Cd5SSe2Te2 (R3m)

This crystal was derived from Zn5SSe2Te2 (R3m; itself made from Zn5SSe4 by substitution) by replacing Zn by Cd.

The geometry is from PBE (Quantum ESPRESSO, 45 Ry cutoff) under symmetry constraints. Values from the machine-learned potential PET-MAD-S 1.6 follow a separate relaxation.

Computing times, on virtual CPUs of a shared server
Method | k-points | One run
PBE (Quantum ESPRESSO) | 6×6×6 | 2.2 min on 8 CPUs
PET-MAD-S 1.6 | n/a | under 1 s on 1 CPU
One run is the wall time to compute the 10-atom cell from scratch, at fixed geometry with those k-points, plus any analysis of its bands, orbitals and charges, which differs between methods.

Spin-orbit coupling is left out of the properties listed below, though the crystal holds Te. The formation energy's elemental references include the S8 molecule.

{"space_group": "R3m (No. 160, hexagonal axes)", "abc_angstrom": [4.47, 4.47, 54.794], "angles": [90, 90, 120], "sites": [["S", "3a", 0, 0, 0.0489], ["Cd", "3a", 0, 0, 0.0019], ["Cd", "3a", 0, 0, 0.3949], ["Cd", "3a", 0, 0, 0.8008], ["Cd", "3a", 0, 0, 0.1984], ["Cd", "3a", 0, 0, 0.6044], ["Se", "3a", 0, 0, 0.8497], ["Se", "3a", 0, 0, 0.6532], ["Te", "3a", 0, 0, 0.4472], ["Te", "3a", 0, 0, 0.2507]]}

Band gap (eV): PBE gives 0.05
Formation energy (eV/atom): PBE gives −0.527, PET-MAD-S 1.6 gives −0.674
Volume per atom (Å³): PBE gives 31.61, PET-MAD-S 1.6 gives 30.55
Bulk modulus (GPa): PET-MAD-S 1.6 gives 45

The PBE gap is so narrow that the bands may be crossed or inverted. mBJ in the program VASP has no result, as it failed a test of convergence.

At 0 K, PET-MAD-S 1.6 finds no imaginary vibration in a supercell of 40 atoms.